Relaxed structures: Ca2Au4InAl3

One point defect at a time was put into Ca2Au4InAl3: Al vacancy (5-fold site); In-on-Au antisite (site 1 of 3); Ca interstitial. The perfect cell has 30 atoms. Its lattice was held, and the atoms relaxed.

Ca2Au4InAl3 (P-4m2), relaxed in r2SCAN:
{"group": "P-4m2", "cell": {"a": 4.437, "c": 10.679}, "sites": [["Al", "1d", 0, 0, 0.5], ["Al", "2g", 0, 0.5, 0.121], ["Au", "1a", 0, 0, 0], ["Au", "1b", 0.5, 0.5, 0], ["Au", "2g", 0, 0.5, 0.3526], ["Ca", "2g", 0, 0.5, 0.757], ["In", "1c", 0.5, 0.5, 0.5]]}

Ca2Au4InAl3 (P-4m2), relaxed in PBEsol:
{"group": "P-4m2", "cell": {"a": 4.405, "c": 10.661}, "sites": [["Al", "1d", 0, 0, 0.5], ["Al", "2g", 0, 0.5, 0.122], ["Au", "1a", 0, 0, 0], ["Au", "1b", 0.5, 0.5, 0], ["Au", "2g", 0, 0.5, 0.3529], ["Ca", "2g", 0, 0.5, 0.7566], ["In", "1c", 0.5, 0.5, 0.5]]}

A neutral Al vacancy (5-fold site) in Ca2Au4InAl3 (P-4m2), 30-atom cell, relaxed in r2SCAN:
29
Lattice="4.4367 4.4367 0 -4.4367 8.8734 0 0 0 10.6792" pbc="T T T"
Au -2.218 6.655 0.057
Au 0 8.873 0.052
Al 2.218 4.437 1.155
Al -2.204 4.419 1.277
Al -2.233 8.891 1.277
Ca 0 2.218 2.615
Ca -0.011 6.656 2.586
Ca 0.011 11.091 2.586
Au 2.218 4.437 3.653
Au -2.2 4.422 3.762
Au -2.237 8.889 3.762
In 2.147 6.618 5.342
In -2.147 11.129 5.342
Al 0.003 4.46 5.356
In -2.218 6.655 5.368
Al 0 8.873 5.365
Al -0.003 13.286 5.356
Au 0 2.218 6.807
Au -0.018 6.66 7.03
Au 0.018 11.087 7.03
Ca 2.218 4.437 8.109
Ca -2.217 8.881 8.102
Ca 2.217 8.866 8.102
Al 0.075 6.574 9.526
Al -0.075 11.173 9.526
Au 0.013 0.206 10.588
Au 2.02 2.206 10.587
Au -0.013 4.23 10.588
Au 2.417 6.667 10.587

A neutral Al vacancy (5-fold site) in Ca2Au4InAl3 (P-4m2), 30-atom cell, relaxed in PBEsol:
29
Lattice="4.4046 4.4046 0 -4.4046 8.8092 0 0 0 10.6608" pbc="T T T"
Au -2.202 6.607 0.049
Au 0 8.809 0.043
Al 2.202 4.405 1.159
Al -2.178 4.383 1.276
Al -2.227 8.831 1.276
Ca 0 2.202 2.602
Ca -0.002 6.61 2.579
Ca 0.002 11.008 2.579
Au 2.202 4.405 3.657
Au -2.174 4.376 3.758
Au -2.231 8.838 3.758
In -2.202 6.607 5.345
Al 0 8.809 5.346
In 2.215 2.241 5.358
Al 0.009 4.404 5.362
Al 4.395 4.406 5.362
In 2.19 6.568 5.358
Au 0 2.202 6.964
Au -0.007 6.605 6.99
Au 0.007 11.013 6.99
Ca 2.202 4.405 8.1
Ca -2.191 8.806 8.086
Ca 2.191 8.813 8.086
Al 0.071 6.527 9.489
Al -0.071 11.091 9.489
Au 0.008 0.22 10.533
Au 1.998 2.192 10.543
Au -0.008 4.185 10.533
Au 2.407 6.617 10.543

A neutral In-on-Au antisite (site 1 of 3) in Ca2Au4InAl3 (P-4m2), 30-atom cell, relaxed in r2SCAN:
{"group": "C222", "cell": {"a": 6.274, "b": 18.823, "c": 10.679}, "sites": [["Al", "2d", 0, 0, 0.5], ["Al", "4h", 0, 0.3315, 0.5], ["Al", "4k", 0.25, 0.25, 0.1157], ["Al", "8l", 0.2308, 0.4135, 0.8685], ["Au", "2b", 0, 0.5, 0], ["Au", "4g", 0, 0.1611, 0], ["Au", "4g", 0, 0.3325, 0], ["Au", "4k", 0.25, 0.25, 0.3472], ["Au", "8l", 0.2497, 0.4148, 0.6397], ["Ca", "4k", 0.25, 0.25, 0.7594], ["Ca", "8l", 0.2436, 0.0834, 0.2478], ["In", "2a", 0, 0, 0], ["In", "2c", 0, 0.5, 0.5], ["In", "4h", 0, 0.1705, 0.5]]}

A neutral In-on-Au antisite (site 1 of 3) in Ca2Au4InAl3 (P-4m2), 30-atom cell, relaxed in PBEsol:
{"group": "C222", "cell": {"a": 6.229, "b": 18.687, "c": 10.661}, "sites": [["Al", "2d", 0, 0, 0.5], ["Al", "4h", 0, 0.3317, 0.5], ["Al", "4k", 0.25, 0.25, 0.118], ["Al", "8l", 0.2309, 0.4131, 0.8686], ["Au", "2b", 0, 0.5, 0], ["Au", "4g", 0, 0.1619, 0], ["Au", "4g", 0, 0.3318, 0], ["Au", "4k", 0.25, 0.25, 0.3486], ["Au", "8l", 0.25, 0.4152, 0.6404], ["Ca", "4k", 0.25, 0.25, 0.7583], ["Ca", "8l", 0.2438, 0.0833, 0.2478], ["In", "2a", 0, 0, 0], ["In", "2c", 0, 0.5, 0.5], ["In", "4h", 0, 0.1699, 0.5]]}

A neutral Ca interstitial in Ca2Au4InAl3 (P-4m2), 30-atom cell, relaxed in r2SCAN:
31
Lattice="4.4367 4.4367 0 -4.4367 8.8734 0 0 0 10.6792" pbc="T T T"
Au 0.187 4.785 0.716
Al -2.455 8.832 1.038
Al 2.572 4.37 1.194
Al 2.218 8.813 1.172
Ca 0.095 2.165 2.265
Ca -0.345 7.184 2.294
Ca 0.011 10.867 2.426
Au 3.239 4.394 3.64
Au 1.899 8.691 3.632
Au -2.391 8.918 3.609
Ca 0.484 4.87 4.074
In -2.187 6.502 5.21
In 2.142 2.333 5.261
Al -0.154 8.797 5.257
In 2.778 6.732 5.378
Al -4.086 8.732 5.628
Au 0.212 6.585 6.645
Al -0.108 4.073 6.88
Au -0.024 10.917 6.865
Au 0.484 1.696 7.442
Ca 2.537 4.468 8.04
Ca -1.937 8.584 8.085
Ca 1.696 8.811 8.152
Al -0.058 6.15 9.135
Al 0.066 11.267 9.399
Al -0.121 3.027 9.537
Au 0.013 0.454 10.22
Au 2.219 2.245 10.495
Au -2.131 6.577 10.527
Au 2.092 6.659 10.484
Au -0.073 8.936 10.604

A neutral Ca interstitial in Ca2Au4InAl3 (P-4m2), 30-atom cell, relaxed in PBEsol:
31
Lattice="4.4046 4.4046 0 -4.4046 8.8092 0 0 0 10.6608" pbc="T T T"
Au 0.191 4.78 0.737
Al -2.465 8.768 1.048
Al 2.582 4.323 1.186
Al 2.193 8.752 1.211
Ca 0.09 2.164 2.257
Ca -0.372 7.159 2.304
Ca 0.001 10.757 2.419
Au 3.262 4.351 3.626
Au -2.405 8.859 3.616
Au 1.894 8.574 3.664
Ca 0.509 4.87 4.009
In 2.089 2.348 5.248
In -2.175 6.433 5.202
Al -0.189 8.735 5.238
In 2.766 6.62 5.387
Al -4.052 8.672 5.654
Au 0.211 6.547 6.64
Al -0.09 4.041 6.776
Au -0.05 10.828 6.845
Au 0.48 1.69 7.473
Ca 2.493 4.425 8.031
Ca -1.918 8.511 8.068
Ca 1.716 8.763 8.111
Al -0.043 6.162 9.136
Al 0.069 11.176 9.369
Al -0.112 3.056 9.533
Au 0.013 0.463 10.161
Au 2.211 2.215 10.467
Au -2.123 6.521 10.529
Au 2.097 6.622 10.488
Au -0.065 8.819 10.553
